Relaxed structures: Ca5PdAg4

Films of Ca5PdAg4 with (110) faces were cut to different thicknesses. Each has the bulk's composition, and bare surfaces. The in-plane lattice was held at the bulk's, and all atoms relaxed.

The (110) surface of Ca5PdAg4 (P4/mmm), 5.1 Å film, relaxed in r2SCAN:
20
Lattice="18.3042 0 0 0 5.1465 0 0 0 15.5439" pbc="T T F"
Ca 0 2.573 6.296
Ca 3.732 2.573 6.319
Ca 14.572 2.573 6.319
Ca 7.457 2.573 6.368
Ca 10.847 2.573 6.368
Ag 1.845 0 6.898
Ag 5.566 0 6.876
Pd 9.152 0 6.923
Ag 12.738 0 6.876
Ag 16.459 0 6.898
Ag 1.845 2.573 8.646
Pd 9.152 2.573 8.621
Ag 16.459 2.573 8.646
Ag 5.566 2.573 8.668
Ag 12.738 2.573 8.668
Ca 0 0 9.248
Ca 3.732 0 9.225
Ca 7.457 0 9.176
Ca 10.847 0 9.176
Ca 14.572 0 9.225

The (110) surface of Ca5PdAg4 (P4/mmm), 5.1 Å film, relaxed in PBEsol:
20
Lattice="18.0815 0 0 0 5.0878 0 0 0 15.5439" pbc="T T F"
Ca 0 2.544 6.299
Ca 3.686 2.544 6.328
Ca 14.396 2.544 6.328
Ca 7.364 2.544 6.365
Ca 10.718 2.544 6.365
Ag 1.819 0 6.915
Ag 5.506 0 6.896
Pd 9.041 0 6.945
Ag 12.576 0 6.896
Ag 16.263 0 6.915
Ag 1.819 2.544 8.629
Ag 5.506 2.544 8.648
Pd 9.041 2.544 8.599
Ag 12.576 2.544 8.648
Ag 16.263 2.544 8.629
Ca 0 0 9.245
Ca 3.686 0 9.216
Ca 7.364 0 9.179
Ca 10.718 0 9.179
Ca 14.396 0 9.216

The (110) surface of Ca5PdAg4 (P4/mmm), 7.6 Å film, relaxed in r2SCAN:
30
Lattice="18.3042 0 0 0 5.1465 0 0 0 18.0878" pbc="T T F"
Ca 0 2.573 6.432
Ca 3.745 2.573 6.447
Ca 14.559 2.573 6.447
Ca 7.464 2.573 6.498
Ca 10.84 2.573 6.498
Ag 1.86 0 6.674
Ag 5.629 0 6.667
Pd 9.152 0 6.705
Ag 12.675 0 6.667
Ag 16.444 0 6.674
Ca 0 0 9.044
Ca 3.751 0 9.044
Ca 7.494 0 9.044
Ca 10.81 0 9.044
Ca 14.553 0 9.044
Ag 1.862 2.573 9.044
Ag 5.592 2.573 9.044
Pd 9.152 2.573 9.044
Ag 12.712 2.573 9.044
Ag 16.442 2.573 9.044
Ag 1.86 0 11.413
Ag 5.629 0 11.421
Pd 9.152 0 11.383
Ag 12.675 0 11.421
Ag 16.444 0 11.413
Ca 3.745 2.573 11.641
Ca 7.464 2.573 11.59
Ca 10.84 2.573 11.59
Ca 14.559 2.573 11.641
Ca 0 2.573 11.656

The (110) surface of Ca5PdAg4 (P4/mmm), 7.6 Å film, relaxed in PBEsol:
30
Lattice="18.0815 0 0 0 5.0878 0 0 0 18.0878" pbc="T T F"
Ca 0 2.544 6.458
Ca 3.699 2.544 6.476
Ca 7.373 2.544 6.515
Ca 10.708 2.544 6.515
Ca 14.383 2.544 6.476
Ag 1.84 0 6.705
Ag 5.563 0 6.693
Pd 9.041 0 6.727
Ag 12.518 0 6.693
Ag 16.241 0 6.705
Ca 0 0 9.044
Ca 3.706 0 9.044
Ca 7.4 0 9.044
Ca 10.681 0 9.044
Ca 14.375 0 9.044
Ag 1.841 2.544 9.044
Ag 5.527 2.544 9.044
Pd 9.041 2.544 9.044
Ag 12.555 2.544 9.044
Ag 16.241 2.544 9.044
Ag 1.84 0 11.382
Ag 5.563 0 11.395
Pd 9.041 0 11.36
Ag 12.518 0 11.395
Ag 16.241 0 11.382
Ca 0 2.544 11.63
Ca 3.699 2.544 11.612
Ca 7.373 2.544 11.573
Ca 10.708 2.544 11.573
Ca 14.383 2.544 11.612

The (110) surface of Ca5PdAg4 (P4/mmm), 10.2 Å film, relaxed in r2SCAN:
40
Lattice="18.3042 0 0 0 5.1465 0 0 0 20.6317" pbc="T T F"
Ca 0 2.573 6.232
Ca 3.727 2.573 6.272
Ca 14.577 2.573 6.272
Ca 7.462 2.573 6.428
Ca 10.842 2.573 6.428
Ag 1.839 0 6.72
Ag 16.465 0 6.72
Ag 5.596 0 6.782
Ag 12.708 0 6.782
Pd 9.152 0 6.853
Ag 1.84 2.573 8.688
Ag 16.464 2.573 8.688
Ag 5.516 2.573 8.769
Pd 9.152 2.573 8.831
Ag 12.788 2.573 8.769
Ca 0 0 9.119
Ca 3.684 0 9.118
Ca 14.62 0 9.118
Ca 7.459 0 9.159
Ca 10.846 0 9.159
Ca 0 2.573 11.512
Ca 3.684 2.573 11.514
Ca 7.459 2.573 11.473
Ca 10.846 2.573 11.473
Ca 14.62 2.573 11.514
Pd 9.152 0 11.801
Ag 1.84 0 11.943
Ag 5.516 0 11.862
Ag 12.788 0 11.862
Ag 16.464 0 11.943
Ag 5.596 2.573 13.85
Pd 9.152 2.573 13.779
Ag 12.708 2.573 13.85
Ag 1.839 2.573 13.912
Ag 16.465 2.573 13.912
Ca 7.462 0 14.204
Ca 10.842 0 14.204
Ca 0 0 14.4
Ca 3.727 0 14.36
Ca 14.577 0 14.36

The (110) surface of Ca5PdAg4 (P4/mmm), 10.2 Å film, relaxed in PBEsol:
40
Lattice="18.0815 0 0 0 5.0878 0 0 0 20.6317" pbc="T T F"
Ca 0 2.544 6.265
Ca 3.678 2.544 6.307
Ca 14.403 2.544 6.307
Ca 7.368 2.544 6.448
Ca 10.714 2.544 6.448
Ag 1.814 0 6.768
Ag 5.527 0 6.83
Ag 12.554 0 6.83
Ag 16.267 0 6.768
Pd 9.041 0 6.893
Ag 1.815 2.544 8.695
Ag 16.266 2.544 8.695
Ag 5.451 2.544 8.77
Pd 9.041 2.544 8.821
Ag 12.631 2.544 8.77
Ca 0 0 9.137
Ca 3.638 0 9.137
Ca 14.444 0 9.137
Ca 7.365 0 9.177
Ca 10.717 0 9.177
Ca 0 2.544 11.494
Ca 3.638 2.544 11.494
Ca 7.365 2.544 11.454
Ca 10.717 2.544 11.454
Ca 14.444 2.544 11.494
Pd 9.041 0 11.81
Ag 1.815 0 11.937
Ag 5.451 0 11.862
Ag 12.631 0 11.862
Ag 16.266 0 11.937
Pd 9.041 2.544 13.738
Ag 5.527 2.544 13.802
Ag 12.554 2.544 13.802
Ag 1.814 2.544 13.864
Ag 16.267 2.544 13.864
Ca 7.368 0 14.184
Ca 10.714 0 14.184
Ca 3.678 0 14.325
Ca 14.403 0 14.325
Ca 0 0 14.366
